Relaxed structures: Ga2CS

In strained Ga2CS, one Ga atom in 18 (3-fold site) was replaced by Si, Zn or Cd. All runs used one cell of 36 atoms, in which the atoms and the lattice normal to the strained plane relaxed.

Ga2CS (P3m1), under +2% of biaxial strain in the (0001) plane (on the ordered crystal's own axes), relaxed in PBE (GPAW):
{"group": "P3m1", "cell": {"a": 3.607, "c": 6.187}, "sites": [["C", "1c", "2/3", "1/3", 0.3824], ["Ga", "1a", 0, 0, 0.4381], ["Ga", "1c", "2/3", "1/3", 0.0602], ["S", "1a", 0, 0, 0.8693]]}

Si substituting for Ga (3-fold site) in Ga2CS (P3m1), under +2% of biaxial strain in the (0001) plane (on the ordered crystal's own axes), 1 in 18, spin-polarized, relaxed in PBE (GPAW):
{"group": "R3m", "cell": {"a": 10.82, "c": 18.583}, "sites": [["C", "9b", 0.2055, 0.1027, 0.1282], ["C", "9b", 0.2214, 0.1107, 0.4602], ["C", "9b", 0.2221, 0.1111, 0.7944], ["Ga", "3a", 0, 0, 0.4791], ["Ga", "3a", 0, 0, 0.813], ["Ga", "9b", 0.2185, 0.1092, 0.0199], ["Ga", "9b", 0.2199, 0.11, 0.3527], ["Ga", "9b", 0.2217, 0.1108, 0.687], ["Ga", "18c", 0.0002, 0.3361, 0.8138], ["S", "3a", 0, 0, 0.2844], ["S", "3a", 0, 0, 0.6229], ["S", "3a", 0, 0, 0.9546], ["S", "18c", 0.0007, 0.3338, 0.6235], ["Si", "3a", 0, 0, 0.1453]]}

Zn substituting for Ga (3-fold site) in Ga2CS (P3m1), under +2% of biaxial strain in the (0001) plane (on the ordered crystal's own axes), 1 in 18, relaxed in PBE (GPAW):
{"group": "R3m", "cell": {"a": 10.82, "c": 18.59}, "sites": [["C", "9b", 0.2206, 0.4413, 0.7939], ["C", "9b", 0.2221, 0.4441, 0.1274], ["C", "9b", 0.2222, 0.1111, 0.7939], ["Ga", "3a", 0, 0, 0.4798], ["Ga", "3a", 0, 0, 0.8133], ["Ga", "9b", 0.2208, 0.1104, 0.3531], ["Ga", "9b", 0.2219, 0.4438, 0.3529], ["Ga", "9b", 0.2221, 0.4441, 0.6871], ["Ga", "18c", 0.0008, 0.3338, 0.8131], ["S", "3a", 0, 0, 0.2903], ["S", "3a", 0, 0, 0.6232], ["S", "3a", 0, 0, 0.9564], ["S", "18c", 0.0005, 0.3338, 0.9562], ["Zn", "3a", 0, 0, 0.1457]]}

Cd substituting for Ga (3-fold site) in Ga2CS (P3m1), under +2% of biaxial strain in the (0001) plane (on the ordered crystal's own axes), 1 in 18, relaxed in PBE (GPAW):
{"group": "R3m", "cell": {"a": 10.82, "c": 18.707}, "sites": [["C", "9b", 0.2136, 0.4273, 0.7915], ["C", "9b", 0.2218, 0.1109, 0.7935], ["C", "9b", 0.2218, 0.4437, 0.128], ["Cd", "3a", 0, 0, 0.1493], ["Ga", "3a", 0, 0, 0.4792], ["Ga", "3a", 0, 0, 0.813], ["Ga", "9b", 0.2205, 0.441, 0.686], ["Ga", "9b", 0.2216, 0.4432, 0.0211], ["Ga", "9b", 0.222, 0.4439, 0.3531], ["Ga", "18c", 0.0021, 0.3337, 0.4794], ["S", "3a", 0, 0, 0.295], ["S", "3a", 0, 0, 0.6236], ["S", "3a", 0, 0, 0.9575], ["S", "18c", 0.0004, 0.332, 0.2894]]}
